Monoclinic Co2NiNb2O8 from first principles

The starting structure is that of Mg2Nb2VO8 (C2/c), with V replaced by Ni, and Mg replaced by Co.

Method
VASP relaxed the atoms and the lattice in PBE+U, with PBE PAW potentials (O, Co, Ni_pv, Nb_pv), a 520 eV cutoff, Gaussian smearing of 0.05 eV, U = 3.32 eV on Co d, U = 6.2 eV on Ni d and 4×4×5 k-points along the computed cell's own vectors. r2SCAN was run once at that geometry, with no U, from the same starting spins. The spins are collinear and spin–orbit coupling is left out, so no moment has an orbital part. An atom's moment is the part within a sphere round it, so the atoms' moments needn't add up to the cell's. In a test, such moments on V to Ni lay typically 0.2 to 0.4 μB from measured ordered moments. In a test, a search of spin orders like the one below ended with antiparallel spins for three in four known antiferromagnets, and with parallel ones for seven in eight ferromagnets.

Computing times, on virtual CPUs of a shared Intel Xeon server
Method | k-points | Work | Runs | Total CPU time
PBE+U (VASP) | 4×4×5 | 1 cell of 26 atoms, relaxed | 4 | 27 h
r2SCAN (VASP) | 4×4×5 | 1 cell of 26 atoms, fixed geometry | 1 | 3.8 h
A total includes any relaxation, mostly from another method's geometry, and further runs for band edges, spin states, other properties or references, whose cells and meshes can differ.

The PBE+U formation energy is against the pure elements, each relaxed by the same method but with no U on Co or Ni. It includes the fitted corrections of Wang et al. (2021) that the Materials Project uses: −0.687 eV for each O, −1.638 eV for each Co and −2.541 eV for each Ni. In a test on known compounds, such values lay typically 0.05 eV per atom from measured enthalpies, and over 0.18 in one case of ten. It doesn't show whether the crystal is stable against other compounds.

Results
Property | Method and value
Net spin moment of the 26-atom cell | PBE+U gives 16.00 μB, r2SCAN gives 16.00 μB
Formation energy | PBE+U gives −2.241 eV/atom
Volume | PBE+U gives 11.41 Å³ per atom

In PBE+U the state given has parallel spins, and a gap at the computed k-points. Its spins started with sizes of 4 μB on Co, 3 μB on Ni and 0.6 μB on Nb. The crystal was first relaxed from a start with parallel spins, and two other patterns of signs were then tried at that geometry. The first state is the one given. The nearest other had antiparallel spins that cancel, and lay 3 meV per atom of Co or Ni above it. So small a difference leaves the true order open. The relaxation kept the symmetry of the atoms and their starting spins. Any distortions of under 0.02 Å were then averaged out.

Structure
The crystal is monoclinic (C2/c). Its 26-atom cell in JSON:
{"lattice_angstrom": [[9.5753, -2.9917, -0.0473], [9.5753, 2.9917, -0.0473], [-0.0712, 0.0, 5.1771]], "species": ["O", "O", "O", "O", "O", "O", "O", "O", "O", "O", "O", "O", "O", "O", "O", "O", "Co", "Co", "Co", "Co", "Ni", "Ni", "Nb", "Nb", "Nb", "Nb"], "fractional": [[0.1816, 0.9568, 0.4185], [0.0432, 0.8184, 0.0815], [0.8184, 0.0432, 0.5815], [0.9568, 0.1816, 0.9185], [0.4373, 0.6779, 0.9174], [0.3221, 0.5627, 0.5826], [0.5627, 0.3221, 0.0826], [0.6779, 0.4373, 0.4174], [0.2925, 0.0787, 0.0508], [0.9213, 0.7075, 0.4492], [0.8349, 0.5444, 0.1138], [0.4556, 0.1651, 0.3862], [0.1651, 0.4556, 0.8862], [0.5444, 0.8349, 0.6138], [0.0787, 0.2925, 0.5508], [0.7075, 0.9213, 0.9492], [0.406, 0.1339, 0.7447], [0.8661, 0.594, 0.7553], [0.594, 0.8661, 0.2553], [0.1339, 0.406, 0.2447], [0.6462, 0.3538, 0.75], [0.3538, 0.6462, 0.25], [0.2837, 0.9441, 0.7606], [0.0559, 0.7163, 0.7394], [0.7163, 0.0559, 0.2394], [0.9441, 0.2837, 0.2606]]}

Spin moments in μB, in the same order of atoms:
PBE+U: 0.02 0.02 0.02 0.02 0.04 0.04 0.04 0.04 0.09 0.09 0.09 0.09 0.09 0.09 0.09 0.09 2.70 2.70 2.70 2.70 1.80 1.80 0.08 0.08 0.08 0.08
r2SCAN: 0.04 0.04 0.04 0.04 0.07 0.07 0.07 0.07 0.12 0.12 0.13 0.13 0.13 0.13 0.12 0.12 2.66 2.66 2.66 2.66 1.69 1.69 0.08 0.08 0.08 0.08